Crystal record: MgNbRuNi (F-43m)

MgNbRuNi was derived from MgNbIrNi (F-43m) by replacing Ir by Ru.

How was it computed?
Structure relaxed by r2SCAN in our DFT code. Relaxed separately: PBEsol (our DFT code).

Computing times, on virtual CPUs of a shared AMD EPYC server
Method | k-points | One run
r2SCAN (our DFT code) | 10×10×10 | 26 s on 1 CPU
PBEsol (our DFT code) | 10×10×10 | 21 s on 1 CPU
rMS-RPBEl (VASP) | 10×10×10 | not given
LAK (VASP) | 10×10×10 | not given
HSE06 (our DFT code) | 8×8×8 | 55 s on 2 CPUs
HSEsol (our DFT code) | 8×8×8 | 57 s on 2 CPUs
One run is the wall time to compute the 4-atom cell from scratch, at fixed geometry with those k-points, plus any analysis of its bands, orbitals and charges, which differs between methods.

The properties listed below are for a state with no moment on Ni. The plasma energy is the unscreened one, from the bands' slopes on the Fermi surface, which was sampled on a fine grid of its own, and not on the k-mesh. It is not the plasmon's energy, which is shifted by transitions between bands. Among metals that have been measured, Drude fits to optical data mostly come within 10% of such values for simple and noble metals. They are up to about 40% lower for transition metals and their compounds, and lower still for strongly correlated ones. The resistivity is only the part that phonons cause in a perfect, ordered crystal, by the Boltzmann equation with harmonic phonons and no thermal expansion. In tests, half of 74 compounds measured 1.1 to 2 times r2SCAN's value, or 1.2 to 2.1 times PBEsol's, in part from their defects. A quarter measured more, carbides often several times as much, and a few about a third less than was computed. With a mean free path under about 3 nm a real metal's resistivity begins to saturate. That is left out, and may be why PBEsol puts titanium's and vanadium's about 25% high. Vanadium's is 60% high in r2SCAN, which makes its coupling too strong.

Where are the atoms?
data_MgNbRuNi
_symmetry_space_group_name_H-M 'F-43m'
_symmetry_Int_Tables_number 216
_cell_length_a 6.158
_cell_length_b 6.158
_cell_length_c 6.158
_cell_angle_alpha 90
_cell_angle_beta 90
_cell_angle_gamma 90
loop_
_atom_site_label
_atom_site_fract_x
_atom_site_fract_y
_atom_site_fract_z
Mg1 0 0 0
Ni1 0.25 0.25 0.25
Nb1 0 0 0.5
Ru1 0.25 0.25 0.75

What does the calculation predict?
Property | r2SCAN | PBEsol
Formation energy (eV/atom) | −0.194 | −0.148
Volume per atom (Å³) | 14.60 | 14.38
Resistivity from phonons at 300 K (mean over directions), in μΩ cm | 30.6 | 32.1
Drude plasma energy (mean over directions), in eV | 4.41 | 4.37

It has no band gap in r2SCAN, and the states at the Fermi level are mainly Nb d and Ni d. It has none in HSE06 or HSEsol either.

What is known of its stability?
At 0 K, r2SCAN finds no imaginary vibration in a supercell of 256 atoms.